Si3Ge7 (Cm)

Si3Ge7 was built from Sn3Ge7 (Cm; itself made from Ge by substitution) by replacing Sn by Si.

Method
We optimised the atoms and lattice with plane-wave PBE in GPAW, keeping the symmetry. We then ran the hybrid HSE03 (VASP) on the result. For comparison we relaxed it with the machine-learned potential PET-MAD-S 1.6.

Computing times, on virtual CPUs of a shared server
Method | k-points | One run
PBE (GPAW) | 7×7×7 | 3.5 min on 8 CPUs
HSE03 (VASP) | 4×4×4 | not given
PET-MAD-S 1.6 | n/a | under 1 s on 1 CPU
One run is the wall time to compute the 10-atom cell from scratch, at fixed geometry with those k-points, plus any analysis of its bands, orbitals and charges, which differs between methods.

Structure
The crystal is monoclinic (Cm). Its primitive cell in POSCAR format:
Si3Ge7
1.0
0 -4.0115 0
-6.6462 2.0057 0.0022
-1.8098 2.0057 -8.5481
Ge Si
7 3
Direct
0.5989 0.8044 0.3933
0.1995 0.85 0.549
0.2051 0.6042 0.806
0.7944 0.3959 0.193
0.3976 0.4481 0.3471
0.4022 0.2015 0.6029
0.0028 0.2469 0.7587
0.9997 0.9944 0.0049
0.5954 0.0476 0.1432
0.8045 0.657 0.9519

Properties
Band gap (eV): PBE gives 0.39, HSE03 gives 0.87
Formation energy (eV/atom): PBE gives 0.016, PET-MAD-S 1.6 gives 0.003
Volume per atom (Å³): PBE gives 22.79, PET-MAD-S 1.6 gives 21.99
Bulk modulus (GPa): PET-MAD-S 1.6 gives 71
Harmonic-mean hole mass (m_e): PBE gives 0.08

In PBE the gap is indirect; the valence edge is mainly Ge p.

Stability
At 0 K, PET-MAD-S 1.6 finds no imaginary vibration in a supercell of 40 atoms.